Relaxed structures: Ga8Te3Se3S2

In Ga8Te3Se3S2, every Ga atom was replaced by Al or In. Each began in the structure of Ga8Te3Se3S2, and the atoms and the lattice relaxed within its symmetry.

Al8Te3Se3S2 (P3m1), relaxed in PBE+D3(BJ) (VASP):
{"group": "P3m1", "cell": {"a": 3.813, "c": 32.832}, "sites": [["Al", "1a", 0, 0, 0.092], ["Al", "1a", 0, 0, 0.1699], ["Al", "1a", 0, 0, 0.5787], ["Al", "1a", 0, 0, 0.6563], ["Al", "1b", "1/3", "2/3", 0.3293], ["Al", "1b", "1/3", "2/3", 0.4073], ["Al", "1b", "1/3", "2/3", 0.8464], ["Al", "1b", "1/3", "2/3", 0.9242], ["S", "1a", 0, 0, 0.3009], ["S", "1a", 0, 0, 0.4358], ["Se", "1a", 0, 0, 0.9587], ["Se", "1b", "1/3", "2/3", 0.0574], ["Se", "1b", "1/3", "2/3", 0.2044], ["Te", "1a", 0, 0, 0.8034], ["Te", "1b", "1/3", "2/3", 0.5358], ["Te", "1b", "1/3", "2/3", 0.6994]]}

In8Te3Se3S2 (P3m1), relaxed in PBE+D3(BJ) (VASP):
{"group": "P3m1", "cell": {"a": 4.109, "c": 33.685}, "sites": [["In", "1a", 0, 0, 0.0892], ["In", "1a", 0, 0, 0.1723], ["In", "1a", 0, 0, 0.5764], ["In", "1a", 0, 0, 0.6588], ["In", "1b", "1/3", "2/3", 0.3264], ["In", "1b", "1/3", "2/3", 0.4098], ["In", "1b", "1/3", "2/3", 0.844], ["In", "1b", "1/3", "2/3", 0.9267], ["S", "1a", 0, 0, 0.2955], ["S", "1a", 0, 0, 0.4411], ["Se", "1a", 0, 0, 0.9637], ["Se", "1b", "1/3", "2/3", 0.0523], ["Se", "1b", "1/3", "2/3", 0.2092], ["Te", "1a", 0, 0, 0.799], ["Te", "1b", "1/3", "2/3", 0.5316], ["Te", "1b", "1/3", "2/3", 0.7039]]}

Al8Te3Se3S2 (P3m1), held on the lattice of Ga8Te3Se3S2, relaxed in PBE+D3(BJ) (VASP):
{"group": "P3m1", "cell": {"a": 3.851, "c": 32.046}, "sites": [["Al", "1a", 0, 0, 0.0916], ["Al", "1a", 0, 0, 0.1712], ["Al", "1a", 0, 0, 0.5773], ["Al", "1a", 0, 0, 0.6565], ["Al", "1b", "1/3", "2/3", 0.3279], ["Al", "1b", "1/3", "2/3", 0.4075], ["Al", "1b", "1/3", "2/3", 0.8464], ["Al", "1b", "1/3", "2/3", 0.9257], ["S", "1a", 0, 0, 0.2998], ["S", "1a", 0, 0, 0.4358], ["Se", "1a", 0, 0, 0.9603], ["Se", "1b", "1/3", "2/3", 0.0571], ["Se", "1b", "1/3", "2/3", 0.2057], ["Te", "1a", 0, 0, 0.803], ["Te", "1b", "1/3", "2/3", 0.5341], ["Te", "1b", "1/3", "2/3", 0.6999]]}
